Relaxed structures: Cd3HgSeTe3

In Cd3HgSeTe3, a fraction x of the Se atoms was replaced by S. Every composition used one cell of 16 atoms with 2 of these sites, and the atoms and the lattice relaxed.

Cd3HgSTe3 (R3m), relaxed in LDA (VASP):
{"group": "R3m", "cell": {"a": 8.887, "c": 10.806}, "sites": [["Cd", "9b", 0.0269, 0.5135, 0.9977], ["Hg", "3a", 0, 0, 0.0012], ["S", "3a", 0, 0, 0.2459], ["Te", "9b", 0.0076, 0.5038, 0.2533]]}
